Crystal record: Fe2PtAu (P4/mmm)

The starting structure is a calculated one from the Alexandria database (agm003170602).

We optimised the atoms and lattice with plane-wave PBEsol in VASP, keeping the symmetry. We then ran the hybrid HSE06 (VASP) and r2SCAN (GPAW) on the result. For comparison we relaxed it with the machine-learned potential SevenNet-l3i5.

Computing times, on virtual CPUs of a shared Intel Xeon server
Method | k-points | One run
PBEsol (VASP) | 14×14×5 | not given
r2SCAN (GPAW) | 14×14×5 | 4.6 min on 8 CPUs
OFR2 (VASP) | 14×14×5 | not given
rMS-RPBEl (VASP) | 14×14×5 | not given
HSE06 (VASP) | 14×14×6 | not given
SevenNet-l3i5 | n/a | under 1 s on 1 CPU
PBEsol+DMFT (w2dynamics) | 14×14×4 | not given
One run is the wall time to compute the 4-atom cell from scratch, at fixed geometry with those k-points, plus any analysis of its bands, orbitals and charges, which differs between methods. HSE06 (VASP) takes its exact exchange from every second k-point along each axis. DMFT's k-points and times are for primitive cells, which can have fewer atoms, and one run covers its bands and all the iterations of its loop.

The Fermi velocity is from interpolated bands, which at times puts it 10 to 20% too low. HSE06 tends to make a metal's bands too wide and its moments too large, so a GGA is often nearer to measurement. The density of states is a broadened average over interpolated bands, and can be 20% or more from the value at the Fermi level itself. Bulk Fe2PtAu was computed with parallel spins. At its relaxed geometry under PBEsol, the lower of two antiparallel starts ends within 15 meV per magnetic atom, so the true order is left open.

The crystal is tetragonal (P4/mmm). Its primitive cell in fractional coordinates:
a, b, c = 2.71, 2.71, 7.57 Å; α, β, γ = 90°, 90°, 90°
Fe 0 0 0.2408
Fe 0 0 0.7592
Pt 0.5 0.5 0
Au 0.5 0.5 0.5

Property | Method and value
Formation energy (eV/atom) | PBEsol gives −0.024, SevenNet-l3i5 gives −0.110
Spin moment per atom (μB) | PBEsol gives 1.54, HSE06 gives 1.70, r2SCAN gives 1.65
Volume per atom (Å³) | PBEsol gives 13.90, SevenNet-l3i5 gives 15.10
Bulk modulus (GPa) | SevenNet-l3i5 gives 261
Density of states at E_F (states/eV per atom) | PBEsol gives 0.73, HSE06 gives 0.38, r2SCAN gives 0.59
Highest phonon at Γ (cm⁻¹) | PBEsol gives 248, SevenNet-l3i5 gives 286
Mean Fermi velocity (10⁵ m/s) | PBEsol gives 3.9, r2SCAN gives 4.9

It has no band gap in PBEsol, and the states at the Fermi level are mainly Fe d. It has none in HSE06 either. The force field EAM disagrees on the bulk modulus, giving 183 GPa. Dynamical mean-field theory (PBEsol+DMFT in w2dynamics; U = 6.6 eV and J = 0.82 eV on Fe d) describes the paramagnet at 600 K. Such results depend on U and J. The paramagnet is a metal whose carriers scatter strongly off the large moments of Fe, so no mass enhancement is given. It has unscreened d moments of up to 2.6 μB.

At 0 K, PBEsol finds no imaginary vibration at the zone centre.